Relaxed structures: SrFe2OS2

The amount of Ga in SrFe2OS2 was varied, by putting it in place of one Fe atom in cells of 24 and 12 atoms. In each cell the atoms and the lattice relaxed.

SrFe2OS2 (Pmmn), spin-polarized, not the ground state, relaxed in r2SCAN:
{"group": "Pmmn", "origin": 2, "cell": {"a": 3.804, "b": 9.305, "c": 6.414}, "sites": [["Fe", "4e", 0.25, 0.5652, 0.3871], ["O", "2b", 0.25, 0.75, 0.2593], ["S", "4e", 0.25, 0.5532, 0.754], ["Sr", "2a", 0.25, 0.25, 0.9889]]}

SrFe2OS2 (Pmmn), spin-polarized, not the ground state, relaxed in PBEsol:
{"group": "Pmmn", "origin": 2, "cell": {"a": 3.694, "b": 9.125, "c": 6.273}, "sites": [["Fe", "4e", 0.25, 0.5668, 0.3903], ["O", "2b", 0.25, 0.75, 0.2543], ["S", "4e", 0.25, 0.5486, 0.7487], ["Sr", "2a", 0.25, 0.25, 0.996]]}

Ga substituting for Fe in SrFe2OS2 (Pmmn), 12.5% Ga, spin-polarized, not the ground state, relaxed in r2SCAN:
24
Lattice="-3.8139 0.061 -6.3811 3.8139 0.061 -6.3811 0 -9.3885 0.0918" pbc="T T T"
S -0.014 -6.423 -11.125
S 0.026 -2.663 -11.142
Fe -0.063 -6.374 -8.782
Fe -0.231 -3.009 -8.815
S 1.907 -1.814 -8.139
S -1.907 -7.527 -7.864
S 1.907 -7.425 -7.889
O -0.055 -4.658 -7.919
S -1.907 -1.715 -7.85
Sr 1.907 -4.679 -6.416
Sr 0.034 -9.255 -6.263
Sr 3.78 -9.255 -6.263
Sr -1.907 -4.736 -6.319
S -0.026 -2.724 -4.761
O -1.907 -9.315 -4.658
O 1.907 -9.341 -4.667
S 0.014 -6.484 -4.744
Ga -1.907 -1.599 -4.027
Fe -1.907 -7.56 -3.836
Fe 1.907 -7.62 -3.834
Fe 1.907 -1.639 -3.794
Fe 0.063 -6.435 -2.401
Fe 0.231 -3.07 -2.434
O 0.055 -4.719 -1.538

Ga substituting for Fe in SrFe2OS2 (Pmmn), 12.5% Ga, spin-polarized, not the ground state, relaxed in PBEsol:
24
Lattice="-3.7664 0.044 -6.2616 3.7664 0.044 -6.2616 0 -9.2845 0.0661" pbc="T T T"
S -0.012 -6.413 -10.933
S -0.007 -2.687 -10.935
Fe -0.027 -6.322 -8.632
Fe -0.186 -2.967 -8.634
S 1.883 -1.817 -7.924
S -1.883 -7.396 -7.753
S 1.883 -7.361 -7.775
O -0.028 -4.619 -7.772
S -1.883 -1.717 -7.711
Sr 1.883 -4.66 -6.285
Sr 0.025 -9.163 -6.197
Sr 3.741 -9.163 -6.197
Sr -1.883 -4.688 -6.219
S 0.012 -6.457 -4.671
S 0.007 -2.731 -4.673
O 1.883 0.03 -4.691
O -1.883 -9.227 -4.604
Ga -1.883 -1.617 -3.936
Fe -1.883 -7.482 -3.804
Fe 1.883 -7.549 -3.798
Fe 1.883 -1.641 -3.76
Fe 0.027 -6.366 -2.37
Fe 0.186 -3.011 -2.373
O 0.028 -4.663 -1.511

Ga substituting for Fe in SrFe2OS2 (Pmmn), 25% Ga, spin-polarized, not the ground state, relaxed in r2SCAN:
12
Lattice="-3.8054 0 0 0 -0.0723 -6.4316 0 -9.259 -0.1104" pbc="T T T"
Sr 0 -9.301 -6.465
S 0 -6.534 -4.955
S 0 -2.833 -4.942
O -1.903 -0.117 -4.67
Fe -1.903 -7.595 -4.009
Ga -1.903 -1.767 -3.872
Fe 0 -6.361 -2.603
Fe 0 -2.864 -2.546
O 0 -4.652 -1.789
S -1.903 -7.461 -1.67
S -1.903 -1.817 -1.496
Sr -1.903 -4.686 -0.233

Ga substituting for Fe in SrFe2OS2 (Pmmn), 25% Ga, spin-polarized, not the ground state, relaxed in PBEsol:
12
Lattice="-3.7607 0 0 0 -0.0649 -6.2896 0 -9.194 -0.098" pbc="T T T"
Sr 0 -9.179 -6.354
S 0 -6.501 -4.835
S 0 -2.807 -4.811
O -1.88 -0.091 -4.613
Fe -1.88 -7.522 -3.931
Ga -1.88 -1.734 -3.809
Fe 0 -6.327 -2.54
Fe 0 -2.866 -2.425
O 0 -4.611 -1.71
S -1.88 -7.38 -1.642
S -1.88 -1.827 -1.463
Sr -1.88 -4.707 -0.193
